Relaxed structures: TaAl2C2

One point defect at a time was put into TaAl2C2: C vacancy; Al-on-Ta antisite; B interstitial. The perfect cell has 40 atoms. Its lattice was held, and the atoms relaxed.

A neutral C vacancy in TaAl2C2 (P63/mmc), 40-atom cell, relaxed in PBEsol (VASP):
{"group": "P3m1", "cell": {"a": 6.214, "c": 14.581}, "sites": [["Al", "1b", "1/3", "2/3", 0.1577], ["Al", "1b", "1/3", "2/3", 0.3391], ["Al", "1c", "2/3", "1/3", 0.6603], ["Al", "1c", "2/3", "1/3", 0.839], ["Al", "3d", 0.1669, 0.3338, 0.8406], ["Al", "3d", 0.1674, 0.3348, 0.6605], ["Al", "3d", 0.3309, 0.1654, 0.1603], ["Al", "3d", 0.3336, 0.1668, 0.3402], ["C", "1b", "1/3", "2/3", 0.5947], ["C", "1c", "2/3", "1/3", 0.0935], ["C", "1c", "2/3", "1/3", 0.4065], ["C", "3d", 0.166, 0.3321, 0.0929], ["C", "3d", 0.1668, 0.3336, 0.4063], ["C", "3d", 0.3327, 0.1664, 0.9053], ["C", "3d", 0.3328, 0.1664, 0.5947], ["Ta", "1a", 0, 0, 0.5005], ["Ta", "1a", 0, 0, 0.9999], ["Ta", "3d", 0.5, 0, 0.5004], ["Ta", "3d", 0.5046, 0.0091, 0.9997]]}

A neutral Al-on-Ta antisite in TaAl2C2 (P63/mmc), 40-atom cell, relaxed in PBEsol (VASP):
{"group": "P-3m1", "cell": {"a": 6.214, "c": 14.581}, "sites": [["Al", "1a", 0, 0, 0], ["Al", "2d", "1/3", "2/3", 0.1581], ["Al", "2d", "1/3", "2/3", 0.3392], ["Al", "6i", 0.1651, 0.3301, 0.8421], ["Al", "6i", 0.1668, 0.3335, 0.661], ["C", "2d", "1/3", "2/3", 0.5937], ["C", "2d", "1/3", "2/3", 0.9062], ["C", "6i", 0.165, 0.33, 0.0906], ["C", "6i", 0.1668, 0.3336, 0.406], ["Ta", "1b", 0, 0, 0.5], ["Ta", "3e", 0, 0.5, 0], ["Ta", "3f", 0, 0.5, 0.5]]}

A neutral B interstitial in TaAl2C2 (P63/mmc), 40-atom cell, relaxed in PBEsol (VASP):
41
Lattice="6.2139 0 0 -3.1069 5.3814 0 0 0 14.5809" pbc="T T T"
Ta -0.002 0.045 0.019
Ta 3.111 0.045 0.019
Ta -1.552 2.73 0.019
Ta 1.554 2.734 0.035
C -1.552 4.528 1.293
C 0.011 1.843 1.433
C 3.098 1.843 1.433
C 1.555 4.516 1.433
Al 1.554 0.907 2.352
Al 4.661 0.94 2.358
Al -0.027 3.647 2.353
Al 3.137 3.647 2.352
B -1.554 4.529 4.021
Al 4.659 0.941 4.994
Al 1.552 1.096 4.999
Al 0.133 3.554 4.999
Al 2.972 3.554 4.999
C -1.555 4.529 5.747
C -0.007 1.835 5.965
C 3.112 1.835 5.965
C 1.552 4.535 5.965
Ta 0.018 0.033 7.297
Ta 3.087 0.033 7.297
Ta -1.554 2.757 7.297
Ta 1.552 2.735 7.384
C 1.552 0.939 8.703
C 4.659 0.941 8.651
C -0.003 3.633 8.703
C 3.108 3.633 8.703
Al -0.016 1.829 9.648
Al 3.121 1.829 9.648
Al 1.552 4.547 9.648
Al -1.554 4.529 9.654
Al 0.004 1.839 12.272
Al 3.105 1.839 12.272
Al -1.552 4.528 12.268
Al 1.554 4.524 12.272
C 1.555 0.941 13.235
C 4.661 0.94 13.235
C 0.002 3.63 13.235
C 3.107 3.63 13.235
